Relaxed structures: La2AsSe

The As and Se atoms of La2AsSe were arranged in different patterns on the sites that they share. All patterns used one cell of 16 atoms with 8 of these sites, and the atoms and the lattice relaxed.

La2AsSe (Pmmn), relaxed in r2SCAN (our DFT code):
{"group": "Pmmn", "origin": 2, "cell": {"a": 4.35, "b": 6.148, "c": 8.72}, "sites": [["As", "2b", 0.25, 0.75, 0.8724], ["La", "2a", 0.25, 0.25, 0.367], ["La", "2a", 0.25, 0.25, 0.8821], ["Se", "2b", 0.25, 0.75, 0.3768]]}

La2AsSe (Pmmn), relaxed in BEEF-vdW (VASP):
{"group": "Pmmn", "origin": 2, "cell": {"a": 4.366, "b": 6.17, "c": 8.754}, "sites": [["As", "2b", 0.25, 0.75, 0.8725], ["La", "2a", 0.25, 0.25, 0.3665], ["La", "2a", 0.25, 0.25, 0.8826], ["Se", "2b", 0.25, 0.75, 0.3769]]}

La2AsSe (started in P4/mmm), relaxed in PBEsol (our DFT code):
{"group": "Pmmm", "cell": {"a": 4.289, "b": 4.29, "c": 6.056}, "sites": [["As", "1c", 0, 0, 0.5], ["La", "1a", 0, 0, 0], ["La", "1h", 0.5, 0.5, 0.5], ["Se", "1f", 0.5, 0.5, 0]]}

La2AsSe (P4/mmm), relaxed in BEEF-vdW (VASP):
{"group": "P4/mmm", "cell": {"a": 4.367, "c": 6.165}, "sites": [["As", "1d", 0.5, 0.5, 0.5], ["La", "1b", 0, 0, 0.5], ["La", "1c", 0.5, 0.5, 0], ["Se", "1a", 0, 0, 0]]}

La2AsSe (C2/c), relaxed in PBEsol (our DFT code):
{"group": "C2/c", "cell": {"a": 8.573, "b": 17.171, "c": 7.431, "beta": 125.23}, "sites": [["As", "4e", 0, 0.1868, 0.75], ["As", "4e", 0, 0.4382, 0.75], ["La", "8f", 0.2471, 0.4375, 0.2443], ["La", "8f", 0.2475, 0.3125, 0.7556], ["Se", "4e", 0, 0.063, 0.25], ["Se", "4e", 0, 0.312, 0.25]]}

La2AsSe (C2/c), relaxed in BEEF-vdW (VASP):
{"group": "C2/c", "cell": {"a": 8.735, "b": 17.463, "c": 7.563, "beta": 125.19}, "sites": [["As", "4e", 0, 0.0635, 0.75], ["As", "4e", 0, 0.1885, 0.25], ["La", "8f", 0.2393, 0.0625, 0.2431], ["La", "8f", 0.2462, 0.1875, 0.7425], ["Se", "4e", 0, 0.3133, 0.75], ["Se", "4e", 0, 0.4383, 0.25]]}

La2AsSe (Fmmm), relaxed in PBEsol (our DFT code):
{"group": "Fmmm", "cell": {"a": 8.578, "b": 12.132, "c": 17.175}, "sites": [["As", "8e", 0.25, 0.25, 0], ["As", "8i", 0, 0, 0.3733], ["La", "8d", 0.25, 0, 0.25], ["La", "8g", 0.2451, 0, 0.5], ["La", "16m", 0, 0.2472, 0.3778], ["Se", "8f", 0.25, 0.25, 0.25], ["Se", "8i", 0, 0, 0.1253]]}

La2AsSe (Fmmm), relaxed in BEEF-vdW (VASP):
{"group": "Fmmm", "cell": {"a": 8.733, "b": 12.353, "c": 17.483}, "sites": [["As", "8e", 0.25, 0.25, 0], ["As", "8i", 0, 0, 0.3729], ["La", "8d", 0.25, 0, 0.25], ["La", "8g", 0.2434, 0, 0.5], ["La", "16m", 0, 0.2464, 0.3787], ["Se", "8f", 0.25, 0.25, 0.25], ["Se", "8i", 0, 0, 0.1253]]}
